Crystal record: SrCaHf2O6 (P4mm)

This crystal was modelled from SrPbTi2O6 (P4mm; itself made from PbTiO3 by substitution) by replacing Pb by Ca, then replacing Ti by Hf.

How was it computed?
The geometry is from r2SCAN (VASP, 520 eV cutoff) under symmetry constraints. Values from PBEsol (Quantum ESPRESSO) and the machine-learned potential MACE-MPA-0+D3(BJ) follow a separate relaxation.

Computing times, on virtual CPUs of a shared server
Method | k-points | One run
r2SCAN (VASP) | 7×7×3 | not given
r2SCAN (GPAW) | 7×7×3 | 14 min on 6 CPUs
PBEsol (Quantum ESPRESSO) | 7×7×3 | not given
r2SCAN+rVV10 (VASP) | 7×7×3 | not given
MACE-MPA-0+D3(BJ) | n/a | 1.2 s on 1 CPU
One run is the wall time to compute the 10-atom cell from scratch, at fixed geometry with those k-points, plus any analysis of its bands, orbitals and charges, which differs between methods.

A machine-learned potential finds that this structure, once disturbed, distorts and gains at least 73 meV per atom.

Where are the atoms?
The crystal is tetragonal (P4mm). Its primitive cell in extended XYZ format, in Å:
10
Lattice="-4.075 0 0 0 -4.075 0 0 0 8.2845" pbc="T T T"
O 0 -2.037 2.099
O -2.037 0 2.099
O -2.037 -2.037 4.277
O 0 -2.037 6.192
O -2.037 0 6.192
O -2.037 -2.037 0.11
Hf -2.037 -2.037 2.291
Hf -2.037 -2.037 6.394
Sr 0 0 0.408
Ca 0 0 4.653

Sr has 8 O at 2.65 to 2.90 Å; Ca has 4 O at 2.55 Å; Hf has 6 O at 1.99 to 2.18 Å.

What does the calculation predict?
Method | Band gap (eV) | Formation energy (eV/atom) | Volume per atom (Å³) | Harmonic-mean electron mass (m_e)
r2SCAN | 4.25 | −3.662 | 13.76 | 0.615
PBEsol | 3.64 | −3.401 | 13.82 | n/a
MACE-MPA-0+D3(BJ) | n/a | −3.560 | 13.94 | n/a

In r2SCAN the gap is indirect; the valence edge is mainly O p; the conduction edge is mainly Hf d.

What is known of its stability?
At 0 K, MACE-MPA-0+D3(BJ) finds it unstable, with imaginary vibration at the zone centre (down to 66i cm⁻¹).